Computed properties of PtNiAl (P3m1)

This crystal was built from PtCuAl (P3m1; itself made from Cu by substitution) by replacing Cu by Ni.

How was it computed?
PBE: plane-wave DFT (GPAW), gave the structure
PET-OMat-S: machine-learned potential, relaxed for itself

Computing times, on virtual CPUs of a shared server
Method | k-points | One run
PBE (GPAW) | 16×16×6 | 1.7 min on 2 CPUs
r2SCAN+rVV10 (VASP) | 16×16×6 | not given
PET-OMat-S | n/a | under 1 s on 1 CPU
One run is the wall time to compute the 3-atom cell from scratch, at fixed geometry with those k-points, plus any analysis of its bands, orbitals and charges, which differs between methods.

The properties listed below are for a state with no moment on Ni. The plasma energy is the unscreened one, from the bands' slopes on the Fermi surface, which was sampled on a fine grid of its own, and not on the k-mesh. It is not the plasmon's energy, which is shifted by transitions between bands. Among metals that have been measured, Drude fits to optical data mostly come within 10% of such values for simple and noble metals. They are up to about 40% lower for transition metals and their compounds, and lower still for strongly correlated ones. The mean over directions is a root mean square. Spin-orbit coupling can matter with Pt: in tests on metals with 5d elements, it lowered the plasma energy by 5% typically and 17% at most. The product ρλ of resistivity and mean free path follows from the Fermi surface alone, which was sampled on a fine grid of its own, and not on the k-mesh. It assumes one mean free path λ for all electrons, and gives neither ρ nor λ by itself. The smaller it is, the less resistivity a thin film's or wire's surfaces add. As a guide to real films it is rough: among metals that have been measured, fits to resistivity against thickness match it for some, and are larger for most, at times tenfold. The mean over directions is a harmonic one, and can be far from the value in any one direction: here the values in the basal plane and along c differ by a factor of up to 2.2. Spin-orbit coupling can matter with Pt: in tests on W and Pt, it raised ρλ by 10 to 25%.

Where are the atoms?
data_PtNiAl
_symmetry_space_group_name_H-M 'P3m1'
_symmetry_Int_Tables_number 156
_cell_length_a 2.809
_cell_length_b 2.809
_cell_length_c 6.043
_cell_angle_alpha 90
_cell_angle_beta 90
_cell_angle_gamma 120
loop_
_atom_site_label
_atom_site_fract_x
_atom_site_fract_y
_atom_site_fract_z
Al1 0.6667 0.3333 0.6545
Ni1 0.3333 0.6667 0.3535
Pt1 0 0 0.992

What is known of its stability?
At 0 K, PET-OMat-S finds no imaginary vibration in a supercell of 12 atoms.

What does the calculation predict?
Formation energy (eV/atom): PBE gives −0.426, PET-OMat-S gives −0.451
Volume per atom (Å³): PBE gives 13.77, PET-OMat-S gives 13.66
Drude plasma energy (mean over directions), in eV: PBE gives 5.83
Resistivity times mean free path, ρλ (mean over directions), in 10⁻¹⁶ Ω m²: PBE gives 8.63

It has no band gap in PBE, and the states at the Fermi level are mainly Ni d and Pt d.